Magnetic moments of Mg2Ni2OF6 (Fd-3m)

The starting structure is that of Hg2Ni2OF6 (Fd-3m), with Hg replaced by Mg.

VASP relaxed the atoms and the lattice in PBE+U, with PBE PAW potentials (O, F, Mg, Ni_pv), a 520 eV cutoff, Gaussian smearing of 0.05 eV, U = 6.2 eV on Ni d and 4×4×4 k-points along the computed cell's own vectors. r2SCAN was run once at that geometry, with no U, from the same starting spins. The spins are collinear and spin–orbit coupling is left out, so no moment has an orbital part. An atom's moment is the part within a sphere round it, so the atoms' moments needn't add up to the cell's. In a test, such moments on V to Ni lay typically 0.2 to 0.4 μB from measured ordered moments. In a test, a search of spin orders like the one below ended with antiparallel spins for three in four known antiferromagnets, and with parallel ones for seven in eight ferromagnets.

Computing times, on virtual CPUs of a shared Intel Xeon server
Method | k-points | Work | Runs | Total CPU time
PBE+U (VASP) | 4×4×4 | 1 cell of 22 atoms, relaxed | 5 | 2 h
r2SCAN (VASP) | 4×4×4 | 1 cell of 22 atoms, fixed geometry | 1 | 82 min
A total includes any relaxation, mostly from another method's geometry, and further runs for band edges, spin states, other properties or references, whose cells and meshes can differ.

The PBE+U formation energy is against the pure elements, each relaxed by the same method but with no U on Ni. It includes the fitted corrections of Wang et al. (2021) that the Materials Project uses: −0.687 eV for each O, −0.462 eV for each F and −2.541 eV for each Ni. In a test on known compounds, such values lay typically 0.05 eV per atom from measured enthalpies, and over 0.18 in one case of ten. It doesn't show whether the crystal is stable against other compounds.

Property | Method and value
Net spin moment of the 22-atom cell | PBE+U gives 0.00 μB, r2SCAN gives 0.00 μB
Formation energy | PBE+U gives −2.732 eV/atom
Volume | PBE+U gives 11.20 Å³ per atom

In PBE+U the state given has antiparallel spins that cancel, and a gap at the computed k-points. Its spins started with sizes of 3 μB on Ni. The crystal was first relaxed from a start with parallel spins, and two other patterns of signs were then tried at that geometry. The lower lay 4 meV per atom of Ni below the first state, so it was relaxed in its turn and is the one given. The first had parallel spins, with a net moment of 8.00 μB for this cell. So small a difference leaves the true order open. The relaxation kept the symmetry of the atoms and their starting spins. Any distortions of under 0.02 Å were then averaged out.

The crystal is cubic (Fd-3m). Its 22-atom cell in fractional coordinates:
a, b, c = 7.038, 7.038, 7.038 Å; α, β, γ = 60°, 60°, 60°
O 0.25 0.25 0.25
O 0 0 0
F 0.7157 0.2843 0.7157
F 0.9657 0.9657 0.5343
F 0.5343 0.5343 0.9657
F 0.9657 0.5343 0.9657
F 0.9657 0.5343 0.5343
F 0.5343 0.9657 0.9657
F 0.2843 0.7157 0.7157
F 0.2843 0.2843 0.7157
F 0.7157 0.7157 0.2843
F 0.7157 0.2843 0.2843
F 0.5343 0.9657 0.5343
F 0.2843 0.7157 0.2843
Mg 0.125 0.125 0.625
Mg 0.125 0.125 0.125
Mg 0.625 0.125 0.125
Mg 0.125 0.625 0.125
Ni 0.125 0.625 0.625
Ni 0.625 0.125 0.625
Ni 0.625 0.625 0.125
Ni 0.625 0.625 0.625

Spin moments in μB, in the same order of atoms:
PBE+U: 0.00 0.00 0.00 0.05 −0.05 0.00 0.00 0.00 0.00 0.05 −0.05 0.00 0.00 0.00 0.00 0.00 0.00 0.00 1.83 1.83 −1.83 −1.83
r2SCAN: 0.00 0.00 0.00 0.07 −0.07 0.00 0.00 0.00 0.00 0.07 −0.07 0.00 0.00 0.00 0.00 0.00 0.00 0.00 1.74 1.74 −1.74 −1.74